Relaxed structures: Hf4C3O

In Hf4C3O, every O atom was replaced by N, S or Se. Each began in the structure of Hf4C3O, and the atoms and the lattice relaxed within its symmetry.

Hf4C3O (Cmmm), relaxed in r2SCAN (VASP):
{"group": "Cmmm", "cell": {"a": 6.54, "b": 9.196, "c": 3.254}, "sites": [["C", "2c", 0, 0.5, 0.5], ["C", "4e", 0.25, 0.25, 0], ["Hf", "4g", 0.2371, 0.5, 0], ["Hf", "4j", 0, 0.2536, 0.5], ["O", "2d", 0, 0, 0.5]]}

Hf4C3O (Cmmm), relaxed in PBEsol (VASP):
{"group": "Cmmm", "cell": {"a": 6.497, "b": 9.144, "c": 3.238}, "sites": [["C", "2c", 0, 0.5, 0.5], ["C", "4e", 0.25, 0.25, 0], ["Hf", "4g", 0.2385, 0.5, 0], ["Hf", "4j", 0, 0.2533, 0.5], ["O", "2d", 0, 0, 0.5]]}

Hf4C3O (Cmmm), relaxed in rMS-RPBEl (VASP):
{"group": "Cmmm", "cell": {"a": 6.55, "b": 9.206, "c": 3.258}, "sites": [["C", "2c", 0, 0.5, 0.5], ["C", "4e", 0.25, 0.25, 0], ["Hf", "4g", 0.2368, 0.5, 0], ["Hf", "4j", 0, 0.2538, 0.5], ["O", "2d", 0, 0, 0.5]]}

Hf4C3N (Cmmm), relaxed in r2SCAN (VASP):
{"group": "Cmmm", "cell": {"a": 6.514, "b": 9.209, "c": 3.256}, "sites": [["C", "2c", 0, 0.5, 0.5], ["C", "4e", 0.25, 0.25, 0], ["Hf", "4g", 0.2477, 0.5, 0], ["Hf", "4j", 0, 0.2506, 0.5], ["N", "2d", 0, 0, 0.5]]}

Hf4C3N (Cmmm), relaxed in rMS-RPBEl (VASP):
{"group": "Cmmm", "cell": {"a": 6.519, "b": 9.215, "c": 3.259}, "sites": [["C", "2c", 0, 0.5, 0.5], ["C", "4e", 0.25, 0.25, 0], ["Hf", "4g", 0.2477, 0.5, 0], ["Hf", "4j", 0, 0.2506, 0.5], ["N", "2d", 0, 0, 0.5]]}

Hf4C3S (Cmmm), relaxed in PBEsol (VASP):
{"group": "Cmmm", "cell": {"a": 6.773, "b": 9.478, "c": 3.32}, "sites": [["C", "2c", 0, 0.5, 0.5], ["C", "4e", 0.25, 0.25, 0], ["Hf", "4g", 0.2229, 0.5, 0], ["Hf", "4j", 0, 0.2615, 0.5], ["S", "2d", 0, 0, 0.5]]}

Hf4C3S (Cmmm), relaxed in rMS-RPBEl (VASP):
{"group": "Cmmm", "cell": {"a": 6.822, "b": 9.547, "c": 3.343}, "sites": [["C", "2c", 0, 0.5, 0.5], ["C", "4e", 0.25, 0.25, 0], ["Hf", "4g", 0.2219, 0.5, 0], ["Hf", "4j", 0, 0.2619, 0.5], ["S", "2d", 0, 0, 0.5]]}

Hf4C3Se (Cmmm), relaxed in PBEsol (VASP):
{"group": "Cmmm", "cell": {"a": 6.894, "b": 9.619, "c": 3.349}, "sites": [["C", "2c", 0, 0.5, 0.5], ["C", "4e", 0.25, 0.25, 0], ["Hf", "4g", 0.2155, 0.5, 0], ["Hf", "4j", 0, 0.2652, 0.5], ["Se", "2d", 0, 0, 0.5]]}

Hf4C3Se (Cmmm), relaxed in rMS-RPBEl (VASP):
{"group": "Cmmm", "cell": {"a": 6.938, "b": 9.684, "c": 3.371}, "sites": [["C", "2c", 0, 0.5, 0.5], ["C", "4e", 0.25, 0.25, 0], ["Hf", "4g", 0.215, 0.5, 0], ["Hf", "4j", 0, 0.2654, 0.5], ["Se", "2d", 0, 0, 0.5]]}
